Relaxed structures: Sr2WTiO6

In Sr2WTiO6, every Sr atom was replaced by Ca, Ba or Pb. Each began in the structure of Sr2WTiO6, and the atoms and the lattice relaxed within its symmetry.

Sr2WTiO6 (C2/m), relaxed in r2SCAN (our DFT code):
{"group": "C2/m", "cell": {"a": 9.667, "b": 5.581, "c": 5.581, "beta": 125.27}, "sites": [["O", "4i", 0.2488, 0.5, 0.752], ["O", "8j", 0.0016, 0.2512, 0.2527], ["Sr", "4i", 0.25, 0, 0.75], ["Ti", "2a", 0, 0, 0], ["W", "2d", 0, 0.5, 0.5]]}

Sr2WTiO6 (C2/m), relaxed in LDA (VASP):
{"group": "C2/m", "cell": {"a": 9.57, "b": 5.526, "c": 5.525, "beta": 125.26}, "sites": [["O", "4i", 0.25, 0, 0.2537], ["O", "8j", 0.0019, 0.25, 0.7519], ["Sr", "4i", 0.25, 0, 0.75], ["Ti", "2a", 0, 0, 0], ["W", "2d", 0, 0.5, 0.5]]}

Sr2WTiO6 (C2/m), relaxed in r2SCAN+rVV10 (our DFT code):
{"group": "C2/m", "cell": {"a": 9.642, "b": 5.566, "c": 5.567, "beta": 125.27}, "sites": [["O", "4i", 0.249, 0.5, 0.7465], ["O", "8j", 0.0013, 0.251, 0.7503], ["Sr", "4i", 0.25, 0, 0.75], ["Ti", "2a", 0, 0, 0], ["W", "2d", 0, 0.5, 0.5]]}

Sr2WTiO6 (C2/m), relaxed in TM (VASP):
{"group": "C2/m", "cell": {"a": 9.704, "b": 5.602, "c": 5.603, "beta": 125.26}, "sites": [["O", "4i", 0.2495, 0.5, 0.7475], ["O", "8j", 0.001, 0.2505, 0.7505], ["Sr", "4i", 0.25, 0.5, 0.25], ["Ti", "2a", 0, 0, 0], ["W", "2d", 0, 0.5, 0.5]]}

Ca2WTiO6 (C2/m), relaxed in PBEsol (our DFT code):
{"group": "C2/m", "cell": {"a": 9.411, "b": 5.474, "c": 5.476, "beta": 125.58}, "sites": [["Ca", "4i", 0.25, 0, 0.7356], ["O", "4i", 0.2489, 0.5, 0.8332], ["O", "8j", 0.0456, 0.2503, 0.2963], ["Ti", "2a", 0, 0, 0], ["W", "2d", 0, 0.5, 0.5]]}

Ca2WTiO6 (C2/m), relaxed in LDA (VASP):
{"group": "C2/m", "cell": {"a": 9.331, "b": 5.429, "c": 5.44, "beta": 125.57}, "sites": [["Ca", "4i", 0.2498, 0.5, 0.2337], ["O", "4i", 0.2497, 0.5, 0.6602], ["O", "8j", 0.049, 0.2497, 0.7992], ["Ti", "2a", 0, 0, 0], ["W", "2d", 0, 0.5, 0.5]]}

Ca2WTiO6 (C2/m), relaxed in r2SCAN+rVV10 (our DFT code):
{"group": "C2/m", "cell": {"a": 9.422, "b": 5.473, "c": 5.489, "beta": 125.6}, "sites": [["Ca", "4i", 0.25, 0, 0.763], ["O", "4i", 0.2487, 0.5, 0.6648], ["O", "8j", 0.0454, 0.2505, 0.7946], ["Ti", "2a", 0, 0, 0], ["W", "2d", 0, 0.5, 0.5]]}

Ca2WTiO6 (C2/m), relaxed in HSE06 (our DFT code):
{"group": "C2/m", "cell": {"a": 9.428, "b": 5.482, "c": 5.485, "beta": 125.53}, "sites": [["Ca", "4i", 0.25, 0.5, 0.2373], ["O", "4i", 0.2488, 0.5, 0.6701], ["O", "8j", 0.0426, 0.2504, 0.792], ["Ti", "2a", 0, 0, 0], ["W", "2d", 0, 0.5, 0.5]]}

Ca2WTiO6 (C2/m), relaxed in HISS (our DFT code):
{"group": "C2/m", "cell": {"a": 9.391, "b": 5.463, "c": 5.473, "beta": 125.55}, "sites": [["Ca", "4i", 0.2497, 0, 0.737], ["O", "4i", 0.2481, 0.5, 0.8266], ["O", "8j", 0.0423, 0.25, 0.2923], ["Ti", "2a", 0, 0, 0], ["W", "2d", 0, 0.5, 0.5]]}

Ba2WTiO6 (Fm-3m), relaxed in PBEsol (our DFT code):
{"group": "Fm-3m", "cell": {"a": 7.996}, "sites": [["Ba", "8c", 0.25, 0.25, 0.25], ["O", "24e", 0, 0, 0.252], ["Ti", "4a", 0, 0, 0], ["W", "4b", 0, 0, 0.5]]}

Ba2WTiO6 (Fm-3m), relaxed in LDA (VASP):
{"group": "Fm-3m", "cell": {"a": 7.945}, "sites": [["Ba", "8c", 0.25, 0.25, 0.25], ["O", "24e", 0, 0, 0.2512], ["Ti", "4a", 0, 0, 0], ["W", "4b", 0, 0, 0.5]]}

Ba2WTiO6 (Fm-3m), relaxed in r2SCAN+rVV10 (our DFT code):
{"group": "Fm-3m", "cell": {"a": 8.023}, "sites": [["Ba", "8c", 0.25, 0.25, 0.25], ["O", "24e", 0, 0, 0.2524], ["Ti", "4a", 0, 0, 0], ["W", "4b", 0, 0, 0.5]]}

Ba2WTiO6 (started in Fm-3m), relaxed in TM (VASP):
{"group": "R-3m", "cell": {"a": 5.699, "c": 13.962}, "sites": [["Ba", "6c", 0, 0, 0.25], ["O", "18h", 0.0024, 0.5012, 0.2494], ["Ti", "3a", 0, 0, 0], ["W", "3b", 0, 0, 0.5]]}

Ba2WTiO6 (Fm-3m), relaxed in HSE06 (our DFT code):
{"group": "Fm-3m", "cell": {"a": 8.012}, "sites": [["Ba", "8c", 0.25, 0.25, 0.25], ["O", "24e", 0, 0, 0.2524], ["Ti", "4a", 0, 0, 0], ["W", "4b", 0, 0, 0.5]]}

Ba2WTiO6 (Fm-3m), relaxed in HISS (our DFT code):
{"group": "Fm-3m", "cell": {"a": 7.987}, "sites": [["Ba", "8c", 0.25, 0.25, 0.25], ["O", "24e", 0, 0, 0.2524], ["Ti", "4a", 0, 0, 0], ["W", "4b", 0, 0, 0.5]]}

Pb2WTiO6 (C2/m), relaxed in PBEsol (our DFT code):
{"group": "C2/m", "cell": {"a": 9.693, "b": 5.599, "c": 5.596, "beta": 125.24}, "sites": [["O", "4i", 0.2486, 0.5, 0.753], ["O", "8j", 0.0022, 0.2514, 0.2537], ["Pb", "4i", 0.2499, 0, 0.75], ["Ti", "2a", 0, 0, 0], ["W", "2d", 0, 0.5, 0.5]]}

Pb2WTiO6 (C2/m), relaxed in LDA (VASP):
{"group": "C2/m", "cell": {"a": 9.611, "b": 5.524, "c": 5.59, "beta": 125.41}, "sites": [["O", "4i", 0.2495, 0.5, 0.7175], ["O", "8j", 0.0169, 0.2514, 0.767], ["Pb", "4i", 0.2486, 0.5, 0.2468], ["Ti", "2a", 0, 0, 0], ["W", "2d", 0, 0.5, 0.5]]}

Pb2WTiO6 (C2/m), relaxed in r2SCAN+rVV10 (our DFT code):
{"group": "C2/m", "cell": {"a": 9.708, "b": 5.603, "c": 5.607, "beta": 125.28}, "sites": [["O", "4i", 0.2483, 0.5, 0.7408], ["O", "8j", 0.0038, 0.2517, 0.7522], ["Pb", "4i", 0.2499, 0.5, 0.2499], ["Ti", "2a", 0, 0, 0], ["W", "2d", 0, 0.5, 0.5]]}

Pb2WTiO6 (C2/m), relaxed in TM (VASP):
{"group": "C2/m", "cell": {"a": 9.76, "b": 5.636, "c": 5.635, "beta": 125.25}, "sites": [["O", "4i", 0.2489, 0.5, 0.7517], ["O", "8j", 0.0014, 0.2511, 0.2525], ["Pb", "4i", 0.25, 0.5, 0.2499], ["Ti", "2a", 0, 0, 0], ["W", "2d", 0, 0.5, 0.5]]}

Pb2WTiO6 (C2/m), relaxed in HSE06 (our DFT code):
{"group": "C2/m", "cell": {"a": 9.702, "b": 5.606, "c": 5.6, "beta": 125.23}, "sites": [["O", "4i", 0.2483, 0.5, 0.7487], ["O", "8j", 0.0001, 0.2516, 0.2519], ["Pb", "4i", 0.2498, 0, 0.7499], ["Ti", "2a", 0, 0, 0], ["W", "2d", 0, 0.5, 0.5]]}

Ba2WTiO6 (Fm-3m), held on the lattice of Sr2WTiO6, relaxed in r2SCAN (our DFT code):
{"group": "Fm-3m", "cell": {"a": 7.893}, "sites": [["Ba", "8c", 0.25, 0.25, 0.25], ["O", "24e", 0, 0, 0.2513], ["Ti", "4a", 0, 0, 0], ["W", "4b", 0, 0, 0.5]]}

Ba2WTiO6 (Fm-3m), held on the lattice of Sr2WTiO6, relaxed in PBEsol (our DFT code):
{"group": "Fm-3m", "cell": {"a": 7.859}, "sites": [["Ba", "8c", 0.25, 0.25, 0.25], ["O", "24e", 0, 0, 0.2509], ["Ti", "4a", 0, 0, 0], ["W", "4b", 0, 0, 0.5]]}

Ba2WTiO6 (Fm-3m), held on the lattice of Sr2WTiO6, relaxed in LDA (VASP):
{"group": "Fm-3m", "cell": {"a": 7.814}, "sites": [["Ba", "8c", 0.25, 0.25, 0.25], ["O", "24e", 0, 0, 0.2501], ["Ti", "4a", 0, 0, 0], ["W", "4b", 0, 0, 0.5]]}

Ba2WTiO6 (Fm-3m), held on the lattice of Sr2WTiO6, relaxed in r2SCAN+rVV10 (our DFT code):
{"group": "Fm-3m", "cell": {"a": 7.871}, "sites": [["Ba", "8c", 0.25, 0.25, 0.25], ["O", "24e", 0, 0, 0.2511], ["Ti", "4a", 0, 0, 0], ["W", "4b", 0, 0, 0.5]]}

Ba2WTiO6 (started in Fm-3m), held on the lattice of Sr2WTiO6, relaxed in TM (VASP):
{"group": "R-3m", "cell": {"a": 5.602, "c": 13.725}, "sites": [["Ba", "6c", 0, 0, 0.25], ["O", "18h", 0.0009, 0.5004, 0.2498], ["Ti", "3a", 0, 0, 0], ["W", "3b", 0, 0, 0.5]]}

Ba2WTiO6 (Fm-3m), held on the lattice of Sr2WTiO6, relaxed in HSE06 (our DFT code):
{"group": "Fm-3m", "cell": {"a": 7.867}, "sites": [["Ba", "8c", 0.25, 0.25, 0.25], ["O", "24e", 0, 0, 0.2511], ["Ti", "4a", 0, 0, 0], ["W", "4b", 0, 0, 0.5]]}

Ba2WTiO6 (Fm-3m), held on the lattice of Sr2WTiO6, relaxed in HISS (our DFT code):
{"group": "Fm-3m", "cell": {"a": 7.839}, "sites": [["Ba", "8c", 0.25, 0.25, 0.25], ["O", "24e", 0, 0, 0.2511], ["Ti", "4a", 0, 0, 0], ["W", "4b", 0, 0, 0.5]]}
